Relaxed structures: HfRh2Ga

In HfRh2Ga, a fraction x of the Hf atoms was replaced by Zr. Every composition used one cell of 12 atoms with 3 of these sites, and the atoms and the lattice relaxed.

HfRh2Ga (Immm), relaxed in r2SCAN (our DFT code):
{"group": "Immm", "cell": {"a": 4.205, "b": 4.208, "c": 6.91}, "sites": [["Ga", "2c", 0, 0, 0.5], ["Hf", "2a", 0, 0, 0], ["Rh", "4j", 0, 0.5, 0.2501]]}

HfRh2Ga (Immm), relaxed in PBEsol (our DFT code):
{"group": "Immm", "cell": {"a": 4.177, "b": 4.178, "c": 6.907}, "sites": [["Ga", "2c", 0, 0, 0.5], ["Hf", "2a", 0, 0, 0], ["Rh", "4j", 0, 0.5, 0.2501]]}

HfRh2Ga (Immm), relaxed in SG4 (VASP):
{"group": "Immm", "cell": {"a": 4.176, "b": 4.178, "c": 6.892}, "sites": [["Ga", "2c", 0, 0, 0.5], ["Hf", "2a", 0, 0, 0], ["Rh", "4j", 0, 0.5, 0.2501]]}

HfRh2Ga (Immm), relaxed in r2SCAN+SOC (our DFT code):
{"group": "Immm", "cell": {"a": 4.205, "b": 4.208, "c": 6.904}, "sites": [["Ga", "2c", 0, 0, 0.5], ["Hf", "2a", 0, 0, 0], ["Rh", "4j", 0, 0.5, 0.25]]}

HfRh2Ga (Immm), relaxed in HSE06 (our DFT code):
{"group": "Immm", "cell": {"a": 4.21, "b": 4.211, "c": 6.885}, "sites": [["Ga", "2c", 0, 0, 0.5], ["Hf", "2a", 0, 0, 0], ["Rh", "4j", 0, 0.5, 0.2501]]}

Hf2ZrRh6Ga3 (Immm), relaxed in PBEsol (our DFT code):
{"group": "Immm", "cell": {"a": 4.182, "b": 6.925, "c": 12.538}, "sites": [["Ga", "2d", 0, 0.5, 0], ["Ga", "4j", 0, 0.5, 0.3336], ["Hf", "4i", 0, 0, 0.3327], ["Rh", "4h", 0, 0.2474, 0.5], ["Rh", "8l", 0, 0.2516, 0.167], ["Zr", "2a", 0, 0, 0]]}

Hf2ZrRh6Ga3 (Immm), relaxed in SG4 (VASP):
{"group": "Immm", "cell": {"a": 4.182, "b": 6.913, "c": 12.541}, "sites": [["Ga", "2d", 0, 0.5, 0], ["Ga", "4j", 0, 0.5, 0.3337], ["Hf", "4i", 0, 0, 0.3326], ["Rh", "4h", 0, 0.2465, 0.5], ["Rh", "8l", 0, 0.2519, 0.1671], ["Zr", "2a", 0, 0, 0]]}

Hf2ZrRh6Ga3 (Immm), relaxed in r2SCAN+SOC (our DFT code):
{"group": "Immm", "cell": {"a": 4.211, "b": 6.922, "c": 12.642}, "sites": [["Ga", "2d", 0, 0.5, 0], ["Ga", "4j", 0, 0.5, 0.3335], ["Hf", "4i", 0, 0, 0.3326], ["Rh", "4h", 0, 0.2463, 0.5], ["Rh", "8l", 0, 0.2519, 0.1671], ["Zr", "2a", 0, 0, 0]]}

Hf2ZrRh6Ga3 (Immm), relaxed in HSE06 (our DFT code):
{"group": "Immm", "cell": {"a": 4.213, "b": 6.897, "c": 12.639}, "sites": [["Ga", "2d", 0, 0.5, 0], ["Ga", "4j", 0, 0.5, 0.3336], ["Hf", "4i", 0, 0, 0.3329], ["Rh", "4h", 0, 0.2479, 0.5], ["Rh", "8l", 0, 0.2512, 0.1669], ["Zr", "2a", 0, 0, 0]]}

HfZr2Rh6Ga3 (Immm), relaxed in PBEsol (our DFT code):
{"group": "Immm", "cell": {"a": 4.186, "b": 6.944, "c": 12.54}, "sites": [["Ga", "2b", 0, 0.5, 0.5], ["Ga", "4j", 0, 0.5, 0.167], ["Hf", "2c", 0, 0, 0.5], ["Rh", "4g", 0, 0.2531, 0], ["Rh", "8l", 0, 0.2488, 0.3337], ["Zr", "4i", 0, 0, 0.1661]]}

ZrRh2Ga (Immm), relaxed in r2SCAN (our DFT code) (doubtful: two programs disagree under PBEsol):
{"group": "Immm", "cell": {"a": 4.216, "b": 4.224, "c": 6.969}, "sites": [["Ga", "2c", 0, 0, 0.5], ["Rh", "4j", 0, 0.5, 0.2497], ["Zr", "2a", 0, 0, 0]]}

ZrRh2Ga (Immm), relaxed in PBEsol (our DFT code) (doubtful: two programs disagree under PBEsol):
{"group": "Immm", "cell": {"a": 4.181, "b": 4.189, "c": 6.963}, "sites": [["Ga", "2c", 0, 0, 0.5], ["Rh", "4j", 0, 0.5, 0.2497], ["Zr", "2a", 0, 0, 0]]}

ZrRh2Ga (Immm), relaxed in SG4 (VASP):
{"group": "Immm", "cell": {"a": 4.183, "b": 4.191, "c": 6.962}, "sites": [["Ga", "2c", 0, 0, 0.5], ["Rh", "4j", 0, 0.5, 0.2497], ["Zr", "2a", 0, 0, 0]]}

ZrRh2Ga (Immm), relaxed in HSE06 (our DFT code):
{"group": "Immm", "cell": {"a": 4.214, "b": 4.219, "c": 6.926}, "sites": [["Ga", "2c", 0, 0, 0.5], ["Rh", "4j", 0, 0.5, 0.2498], ["Zr", "2a", 0, 0, 0]]}
